Relaxed structures: CdZnCl4

Sheets with different numbers of (100) layers were taken from layered CdZnCl4, stacked as in the bulk. Indices refer to the conventional cell of the ordered crystal (P2/m). On the hexagonal axes of the simpler crystal in which Zn and Cd aren't told apart, (100) is of the type {0001}. Each sheet stands free in vacuum, and its atoms and in-plane lattice relaxed.

A sheet of CdZnCl4 (P2/m), 1 layer, relaxed in PBE+D3(BJ) (Quantum ESPRESSO):
6
Lattice="3.6908 0 0 0 6.4503 0 0 0 15.8437" pbc="T T F"
Cl 0 2.244 6.529
Cl 1.845 5.239 6.479
Cd 0 0 7.922
Zn 1.845 3.225 7.922
Cl 0 4.206 9.314
Cl 1.845 1.211 9.364

A sheet of CdZnCl4 (P2/m), 2 layers, relaxed in PBE+D3(BJ) (Quantum ESPRESSO):
12
Lattice="3.6942 0 0 0 6.4521 0 0 0 21.6797" pbc="T T F"
Cl 0 2.25 6.507
Cl 1.847 5.24 6.457
Cd 0 0.001 7.896
Zn 1.847 3.229 7.9
Cl 1.847 1.213 9.324
Cl 0 4.213 9.29
Cl 0 0.151 12.39
Cl 1.847 3.151 12.356
Zn 1.847 1.135 13.78
Cd 0 4.363 13.784
Cl 0 2.114 15.173
Cl 1.847 5.576 15.222

A sheet of CdZnCl4 (P2/m), 3 layers, relaxed in PBE+D3(BJ) (Quantum ESPRESSO):
18
Lattice="3.6938 0 0 0 6.451 0 0 0 27.5157" pbc="T T F"
Cl 1.847 5.234 6.44
Cl 0 2.237 6.485
Zn 1.847 3.217 7.867
Cd 0 6.442 7.884
Cl 1.847 1.208 9.305
Cl 0 4.2 9.267
Cl 1.847 3.15 12.332
Cl 0 0.156 12.366
Zn 1.847 1.138 13.758
Cd 0 4.363 13.758
Cl 0 2.119 15.15
Cl 1.847 5.577 15.183
Cl 1.847 1.068 18.21
Cl 0 4.526 18.248
Cd 0 2.284 19.631
Zn 1.847 5.51 19.648
Cl 0 0.039 21.031
Cl 1.847 3.493 21.076
